Relaxed structures: Co2SiO4

In Co2SiO4, the spins of the Co atoms were started parallel, alternating in sign from one plane of Co to the next, or absent. Indices refer to the conventional cell of the ordered crystal (Fd-3m). The atoms, the lattice and the sizes of the moments relaxed in each state.

Co2SiO4 (Fd-3m), spins ferromagnetic, relaxed in PBE (VASP):
{"group": "Fd-3m", "origin": 2, "cell": {"a": 8.157}, "sites": [["Co", "16d", 0, 0, 0.5], ["O", "32e", 0.0073, 0.0073, 0.2427], ["Si", "8a", 0.125, 0.125, 0.125]]}

Co2SiO4 (started in Fd-3m), spins alternating (001) planes, relaxed in PBE (VASP):
{"group": "I4_1/amd", "origin": 2, "cell": {"a": 5.734, "c": 8.3}, "sites": [["Co", "8c", 0, 0, 0], ["O", "16h", 0, 0.0136, 0.2581], ["Si", "4b", 0, 0.25, 0.375]]}

Co2SiO4 (Fd-3m), no spin, relaxed in PBE (VASP):
{"group": "Fd-3m", "origin": 2, "cell": {"a": 8.011}, "sites": [["Co", "16c", 0, 0, 0], ["O", "32e", 0.0037, 0.0037, 0.7463], ["Si", "8b", 0.125, 0.125, 0.625]]}
